Relaxed structures: C5H13Cl3N2Zn

In C5H13Cl3N2Zn, every Zn atom was replaced by Mg, Mn or Cd. Each began in the structure of C5H13Cl3N2Zn, and the atoms and the lattice relaxed within its symmetry.

C5H13Cl3N2Zn (P21), relaxed in HSE06+D3 (VASP):
{"group": "P2_1", "cell": {"a": 6.939, "b": 8.062, "c": 9.637, "beta": 105.09}, "sites": [["C", "2a", 0.1093, 0.106, 0.8605], ["C", "2a", 0.1326, 0.2902, 0.842], ["C", "2a", 0.3119, 0.0465, 0.6963], ["C", "2a", 0.3399, 0.2303, 0.6728], ["C", "2a", 0.4632, 0.7695, 0.3588], ["Cl", "2a", 0.1568, 0.6233, 0.5806], ["Cl", "2a", 0.2486, 0.2355, 0.2375], ["Cl", "2a", 0.2977, 0.6863, 0.9661], ["H", "2a", 0.01, 0.0468, 0.6471], ["H", "2a", 0.0123, 0.3413, 0.7562], ["H", "2a", 0.0347, 0.5829, 0.1177], ["H", "2a", 0.1373, 0.3554, 0.9417], ["H", "2a", 0.2169, 0.2749, 0.5854], ["H", "2a", 0.2241, 0.0611, 0.9532], ["H", "2a", 0.3127, 0.98, 0.598], ["H", "2a", 0.3286, 0.4491, 0.7818], ["H", "2a", 0.3393, 0.717, 0.2767], ["H", "2a", 0.4351, 0.9975, 0.7814], ["H", "2a", 0.4413, 0.9033, 0.3633], ["H", "2a", 0.4426, 0.2971, 0.8885], ["H", "2a", 0.4614, 0.7172, 0.4626], ["N", "2a", 0.1232, 0.0112, 0.7332], ["N", "2a", 0.3221, 0.3247, 0.8029], ["Zn", "2a", 0.068, 0.7625, 0.7586]]}

C5H13Cl3N2Zn (P21), relaxed in rVV10 (our DFT code):
{"group": "P2_1", "cell": {"a": 6.845, "b": 8.065, "c": 9.639, "beta": 104.91}, "sites": [["C", "2a", 0.1085, 0.105, 0.8644], ["C", "2a", 0.1303, 0.2908, 0.8459], ["C", "2a", 0.3144, 0.0457, 0.6958], ["C", "2a", 0.3419, 0.231, 0.672], ["C", "2a", 0.4574, 0.7718, 0.3602], ["Cl", "2a", 0.1554, 0.6199, 0.5792], ["Cl", "2a", 0.2631, 0.2308, 0.2378], ["Cl", "2a", 0.2957, 0.6826, 0.9673], ["H", "2a", 0.0056, 0.0485, 0.6483], ["H", "2a", 0.0067, 0.3419, 0.7604], ["H", "2a", 0.0376, 0.5803, 0.1127], ["H", "2a", 0.1372, 0.3562, 0.9466], ["H", "2a", 0.2158, 0.2759, 0.585], ["H", "2a", 0.2274, 0.0595, 0.9562], ["H", "2a", 0.3135, 0.9788, 0.5965], ["H", "2a", 0.3293, 0.4524, 0.7828], ["H", "2a", 0.3311, 0.7187, 0.2779], ["H", "2a", 0.4356, 0.9066, 0.3638], ["H", "2a", 0.44, 0.9962, 0.781], ["H", "2a", 0.4476, 0.2989, 0.8902], ["H", "2a", 0.4554, 0.72, 0.465], ["N", "2a", 0.121, 0.0102, 0.7343], ["N", "2a", 0.3237, 0.3267, 0.8042], ["Zn", "2a", 0.0607, 0.7612, 0.7575]]}

C5H13Cl3N2Zn (P21), relaxed in r2SCAN+D3(BJ) (our DFT code):
{"group": "P2_1", "cell": {"a": 6.884, "b": 8.01, "c": 9.617, "beta": 105.05}, "sites": [["C", "2a", 0.1097, 0.1053, 0.8629], ["C", "2a", 0.13, 0.291, 0.8428], ["C", "2a", 0.3126, 0.0454, 0.6965], ["C", "2a", 0.3394, 0.2304, 0.6721], ["C", "2a", 0.4618, 0.77, 0.3594], ["Cl", "2a", 0.1541, 0.6224, 0.5812], ["Cl", "2a", 0.2517, 0.2359, 0.2361], ["Cl", "2a", 0.2969, 0.6855, 0.9658], ["H", "2a", 0.0077, 0.0473, 0.6486], ["H", "2a", 0.0087, 0.3404, 0.7558], ["H", "2a", 0.0341, 0.5803, 0.1136], ["H", "2a", 0.1343, 0.3579, 0.942], ["H", "2a", 0.2149, 0.275, 0.5851], ["H", "2a", 0.2283, 0.0613, 0.9544], ["H", "2a", 0.313, 0.9779, 0.5983], ["H", "2a", 0.3282, 0.4515, 0.7819], ["H", "2a", 0.3375, 0.717, 0.2768], ["H", "2a", 0.4366, 0.997, 0.7823], ["H", "2a", 0.4399, 0.9047, 0.3638], ["H", "2a", 0.4432, 0.298, 0.8889], ["H", "2a", 0.4598, 0.7171, 0.4632], ["N", "2a", 0.1218, 0.0098, 0.7342], ["N", "2a", 0.3217, 0.3262, 0.8031], ["Zn", "2a", 0.0662, 0.7623, 0.7592]]}

C5H13Cl3N2Mg (P21), relaxed in rVV10 (our DFT code):
{"group": "P2_1", "cell": {"a": 6.858, "b": 8.155, "c": 9.718, "beta": 104.64}, "sites": [["C", "2a", 0.1174, 0.1053, 0.8641], ["C", "2a", 0.139, 0.2892, 0.8464], ["C", "2a", 0.3199, 0.048, 0.6944], ["C", "2a", 0.3479, 0.2314, 0.6715], ["C", "2a", 0.4523, 0.7722, 0.3614], ["Cl", "2a", 0.1495, 0.6121, 0.5781], ["Cl", "2a", 0.2707, 0.2384, 0.2363], ["Cl", "2a", 0.2935, 0.6788, 0.97], ["H", "2a", 0.0126, 0.0514, 0.6503], ["H", "2a", 0.015, 0.3397, 0.7625], ["H", "2a", 0.0278, 0.5812, 0.1116], ["H", "2a", 0.147, 0.3534, 0.9467], ["H", "2a", 0.222, 0.2766, 0.5863], ["H", "2a", 0.2367, 0.0604, 0.9542], ["H", "2a", 0.3182, 0.983, 0.5952], ["H", "2a", 0.326, 0.7199, 0.2803], ["H", "2a", 0.3368, 0.4496, 0.7829], ["H", "2a", 0.4312, 0.9057, 0.365], ["H", "2a", 0.4463, 0.9984, 0.7773], ["H", "2a", 0.45, 0.7211, 0.4653], ["H", "2a", 0.4549, 0.2966, 0.8878], ["Mg", "2a", 0.0618, 0.7603, 0.7583], ["N", "2a", 0.1279, 0.0117, 0.7343], ["N", "2a", 0.3311, 0.3251, 0.8036]]}

C5H13Cl3N2Mg (P21), relaxed in r2SCAN+D3(BJ) (our DFT code):
{"group": "P2_1", "cell": {"a": 6.896, "b": 8.118, "c": 9.704, "beta": 104.71}, "sites": [["C", "2a", 0.1189, 0.1057, 0.8631], ["C", "2a", 0.1391, 0.2892, 0.8442], ["C", "2a", 0.3183, 0.0481, 0.6956], ["C", "2a", 0.3454, 0.2309, 0.672], ["C", "2a", 0.457, 0.7708, 0.3606], ["Cl", "2a", 0.1488, 0.6133, 0.5789], ["Cl", "2a", 0.2631, 0.2433, 0.2348], ["Cl", "2a", 0.296, 0.6804, 0.9691], ["H", "2a", 0.0151, 0.0512, 0.6512], ["H", "2a", 0.0173, 0.3381, 0.7592], ["H", "2a", 0.0239, 0.5814, 0.1118], ["H", "2a", 0.1449, 0.3544, 0.943], ["H", "2a", 0.2207, 0.2757, 0.5871], ["H", "2a", 0.238, 0.0622, 0.9527], ["H", "2a", 0.3182, 0.9826, 0.5975], ["H", "2a", 0.3327, 0.7186, 0.2796], ["H", "2a", 0.3361, 0.4481, 0.7826], ["H", "2a", 0.436, 0.9039, 0.3647], ["H", "2a", 0.4431, 0, 0.779], ["H", "2a", 0.4508, 0.2953, 0.8867], ["H", "2a", 0.4549, 0.7191, 0.4636], ["Mg", "2a", 0.0652, 0.7609, 0.7594], ["N", "2a", 0.1289, 0.012, 0.7347], ["N", "2a", 0.3292, 0.3244, 0.8029]]}

C5H13Cl3N2Mn (P21), spin-polarized, relaxed in rVV10 (our DFT code):
{"group": "P2_1", "cell": {"a": 6.849, "b": 8.136, "c": 9.719, "beta": 104.61}, "sites": [["C", "2a", 0.1125, 0.107, 0.8645], ["C", "2a", 0.1354, 0.2913, 0.8467], ["C", "2a", 0.3145, 0.0479, 0.6947], ["C", "2a", 0.3438, 0.2316, 0.6715], ["C", "2a", 0.4559, 0.771, 0.3616], ["Cl", "2a", 0.152, 0.6142, 0.5771], ["Cl", "2a", 0.2772, 0.23, 0.2363], ["Cl", "2a", 0.2962, 0.6795, 0.9705], ["H", "2a", 0.0066, 0.0519, 0.6507], ["H", "2a", 0.0115, 0.3425, 0.763], ["H", "2a", 0.0329, 0.5835, 0.111], ["H", "2a", 0.144, 0.3559, 0.9469], ["H", "2a", 0.218, 0.2772, 0.5862], ["H", "2a", 0.2319, 0.0615, 0.9545], ["H", "2a", 0.3118, 0.9822, 0.5956], ["H", "2a", 0.3299, 0.7181, 0.2805], ["H", "2a", 0.3345, 0.4508, 0.7827], ["H", "2a", 0.4335, 0.9046, 0.3655], ["H", "2a", 0.4404, 0.9978, 0.7777], ["H", "2a", 0.4517, 0.2972, 0.8876], ["H", "2a", 0.4541, 0.7192, 0.4654], ["Mn", "2a", 0.0553, 0.7553, 0.759], ["N", "2a", 0.1223, 0.0131, 0.7349], ["N", "2a", 0.3277, 0.3262, 0.8035]]}

C5H13Cl3N2Mn (P21), spin-polarized, relaxed in r2SCAN+D3(BJ) (our DFT code):
{"group": "P2_1", "cell": {"a": 6.894, "b": 8.109, "c": 9.716, "beta": 104.66}, "sites": [["C", "2a", 0.1151, 0.1078, 0.8635], ["C", "2a", 0.137, 0.2914, 0.8444], ["C", "2a", 0.3134, 0.0481, 0.6958], ["C", "2a", 0.342, 0.2309, 0.6718], ["C", "2a", 0.4603, 0.7692, 0.3613], ["Cl", "2a", 0.1505, 0.6139, 0.5777], ["Cl", "2a", 0.2698, 0.2359, 0.2342], ["Cl", "2a", 0.2987, 0.6807, 0.9702], ["H", "2a", 0.01, 0.0526, 0.6518], ["H", "2a", 0.0152, 0.3411, 0.76], ["H", "2a", 0.0278, 0.5844, 0.1113], ["H", "2a", 0.1439, 0.3569, 0.9432], ["H", "2a", 0.2175, 0.276, 0.5871], ["H", "2a", 0.234, 0.0634, 0.9527], ["H", "2a", 0.3123, 0.9819, 0.598], ["H", "2a", 0.3348, 0.449, 0.782], ["H", "2a", 0.3362, 0.7166, 0.2803], ["H", "2a", 0.4376, 0.9995, 0.7792], ["H", "2a", 0.438, 0.9022, 0.366], ["H", "2a", 0.4486, 0.2958, 0.886], ["H", "2a", 0.4589, 0.7166, 0.4641], ["Mn", "2a", 0.0596, 0.7566, 0.7602], ["N", "2a", 0.124, 0.0139, 0.7352], ["N", "2a", 0.327, 0.3252, 0.8025]]}

C5H13Cl3N2Cd (P21), relaxed in rVV10 (our DFT code):
{"group": "P2_1", "cell": {"a": 6.92, "b": 8.283, "c": 9.775, "beta": 104.21}, "sites": [["C", "2a", 0.1241, 0.1121, 0.8675], ["C", "2a", 0.1497, 0.2928, 0.8505], ["C", "2a", 0.3183, 0.0517, 0.695], ["C", "2a", 0.3507, 0.2316, 0.6721], ["C", "2a", 0.4518, 0.7682, 0.3633], ["Cd", "2a", 0.0433, 0.7557, 0.7551], ["Cl", "2a", 0.1515, 0.5979, 0.5702], ["Cl", "2a", 0.296, 0.6712, 0.9782], ["Cl", "2a", 0.304, 0.2207, 0.2361], ["H", "2a", 0.0144, 0.0624, 0.6544], ["H", "2a", 0.0189, 0.5911, 0.1056], ["H", "2a", 0.0263, 0.3444, 0.7694], ["H", "2a", 0.1621, 0.3562, 0.9506], ["H", "2a", 0.2263, 0.2779, 0.5887], ["H", "2a", 0.2427, 0.065, 0.9547], ["H", "2a", 0.3129, 0.9873, 0.596], ["H", "2a", 0.3272, 0.7159, 0.2837], ["H", "2a", 0.3458, 0.4477, 0.7828], ["H", "2a", 0.4285, 0.8993, 0.3677], ["H", "2a", 0.4419, 0.0003, 0.7763], ["H", "2a", 0.4519, 0.7168, 0.4666], ["H", "2a", 0.4618, 0.2962, 0.886], ["N", "2a", 0.1282, 0.0219, 0.7368], ["N", "2a", 0.3382, 0.3255, 0.8039]]}

C5H13Cl3N2Cd (P21), relaxed in r2SCAN+D3(BJ) (our DFT code):
{"group": "P2_1", "cell": {"a": 6.931, "b": 8.231, "c": 9.815, "beta": 104.57}, "sites": [["C", "2a", 0.1224, 0.1124, 0.8648], ["C", "2a", 0.1468, 0.293, 0.8466], ["C", "2a", 0.3148, 0.0514, 0.6962], ["C", "2a", 0.3463, 0.2311, 0.6727], ["C", "2a", 0.4573, 0.7668, 0.3614], ["Cd", "2a", 0.0492, 0.7556, 0.7578], ["Cl", "2a", 0.1513, 0.6022, 0.5726], ["Cl", "2a", 0.2936, 0.2247, 0.2337], ["Cl", "2a", 0.2998, 0.6732, 0.9768], ["H", "2a", 0.0134, 0.0611, 0.6545], ["H", "2a", 0.0188, 0.5911, 0.1084], ["H", "2a", 0.0249, 0.3431, 0.7644], ["H", "2a", 0.1572, 0.3575, 0.9449], ["H", "2a", 0.2225, 0.2768, 0.5896], ["H", "2a", 0.2414, 0.0667, 0.9515], ["H", "2a", 0.3111, 0.9863, 0.5989], ["H", "2a", 0.334, 0.7151, 0.2814], ["H", "2a", 0.343, 0.4466, 0.7817], ["H", "2a", 0.4343, 0.8976, 0.3669], ["H", "2a", 0.4378, 0.0017, 0.7779], ["H", "2a", 0.4563, 0.2952, 0.8842], ["H", "2a", 0.457, 0.714, 0.463], ["N", "2a", 0.1265, 0.0214, 0.7363], ["N", "2a", 0.3344, 0.3248, 0.8025]]}

C5H13Cl3N2Cd (P21), held on the lattice of C5H13Cl3N2Zn, relaxed in HSE06+D3 (VASP):
{"group": "P2_1", "cell": {"a": 6.928, "b": 8.056, "c": 9.645, "beta": 105.05}, "sites": [["C", "2a", 0.1222, 0.1151, 0.8656], ["C", "2a", 0.1505, 0.2983, 0.846], ["C", "2a", 0.3096, 0.0473, 0.6944], ["C", "2a", 0.3445, 0.2296, 0.6694], ["C", "2a", 0.4604, 0.7627, 0.3673], ["Cd", "2a", 0.0389, 0.7524, 0.7592], ["Cl", "2a", 0.1546, 0.6089, 0.5712], ["Cl", "2a", 0.2961, 0.6779, 0.9822], ["Cl", "2a", 0.302, 0.2128, 0.2354], ["H", "2a", 0.0091, 0.0623, 0.6521], ["H", "2a", 0.0192, 0.597, 0.1066], ["H", "2a", 0.0268, 0.3501, 0.763], ["H", "2a", 0.164, 0.3654, 0.9459], ["H", "2a", 0.2203, 0.2765, 0.5842], ["H", "2a", 0.2403, 0.0673, 0.9547], ["H", "2a", 0.3028, 0.9793, 0.5956], ["H", "2a", 0.3354, 0.7093, 0.2867], ["H", "2a", 0.3451, 0.4511, 0.7763], ["H", "2a", 0.4329, 0.995, 0.7775], ["H", "2a", 0.4349, 0.8959, 0.3738], ["H", "2a", 0.4593, 0.2987, 0.883], ["H", "2a", 0.4646, 0.708, 0.4711], ["N", "2a", 0.1223, 0.0212, 0.7358], ["N", "2a", 0.3359, 0.3276, 0.7997]]}

C5H13Cl3N2Cd (P21), held on the lattice of C5H13Cl3N2Zn, relaxed in rVV10 (our DFT code):
{"group": "P2_1", "cell": {"a": 6.845, "b": 8.065, "c": 9.64, "beta": 104.92}, "sites": [["C", "2a", 0.1218, 0.1145, 0.8701], ["C", "2a", 0.1474, 0.2991, 0.8496], ["C", "2a", 0.311, 0.0464, 0.6944], ["C", "2a", 0.3457, 0.2301, 0.6686], ["C", "2a", 0.455, 0.7637, 0.368], ["Cd", "2a", 0.0278, 0.7517, 0.7581], ["Cl", "2a", 0.1517, 0.6057, 0.5702], ["Cl", "2a", 0.2959, 0.6749, 0.9821], ["Cl", "2a", 0.3204, 0.2086, 0.2347], ["H", "2a", 0.0044, 0.0639, 0.6541], ["H", "2a", 0.0202, 0.3503, 0.7668], ["H", "2a", 0.021, 0.5946, 0.1007], ["H", "2a", 0.1629, 0.3668, 0.9503], ["H", "2a", 0.219, 0.2768, 0.5831], ["H", "2a", 0.2446, 0.0668, 0.9582], ["H", "2a", 0.3023, 0.978, 0.5946], ["H", "2a", 0.3284, 0.7095, 0.2867], ["H", "2a", 0.3433, 0.4549, 0.7758], ["H", "2a", 0.4288, 0.8977, 0.3739], ["H", "2a", 0.4367, 0.9937, 0.7775], ["H", "2a", 0.4589, 0.7089, 0.4726], ["H", "2a", 0.463, 0.3024, 0.8844], ["N", "2a", 0.1198, 0.0204, 0.7376], ["N", "2a", 0.3361, 0.3303, 0.8006]]}

C5H13Cl3N2Cd (P21), held on the lattice of C5H13Cl3N2Zn, relaxed in r2SCAN+D3(BJ) (our DFT code):
{"group": "P2_1", "cell": {"a": 6.874, "b": 8.005, "c": 9.626, "beta": 105.02}, "sites": [["C", "2a", 0.1225, 0.1147, 0.8683], ["C", "2a", 0.1476, 0.2994, 0.8472], ["C", "2a", 0.3096, 0.0462, 0.695], ["C", "2a", 0.3436, 0.2297, 0.6689], ["C", "2a", 0.4592, 0.7626, 0.3674], ["Cd", "2a", 0.0344, 0.7518, 0.7592], ["Cl", "2a", 0.1519, 0.6078, 0.5711], ["Cl", "2a", 0.2975, 0.6776, 0.981], ["Cl", "2a", 0.3086, 0.2116, 0.2342], ["H", "2a", 0.0066, 0.0636, 0.654], ["H", "2a", 0.0184, 0.5948, 0.1021], ["H", "2a", 0.0225, 0.3499, 0.7635], ["H", "2a", 0.1614, 0.3678, 0.9468], ["H", "2a", 0.2181, 0.2763, 0.5837], ["H", "2a", 0.2446, 0.0678, 0.9559], ["H", "2a", 0.3025, 0.9771, 0.5963], ["H", "2a", 0.3341, 0.7088, 0.2859], ["H", "2a", 0.3436, 0.454, 0.7758], ["H", "2a", 0.4334, 0.8965, 0.3743], ["H", "2a", 0.4338, 0.9945, 0.7787], ["H", "2a", 0.4595, 0.3007, 0.8833], ["H", "2a", 0.4629, 0.7067, 0.471], ["N", "2a", 0.1204, 0.0201, 0.7371], ["N", "2a", 0.3348, 0.3296, 0.7999]]}
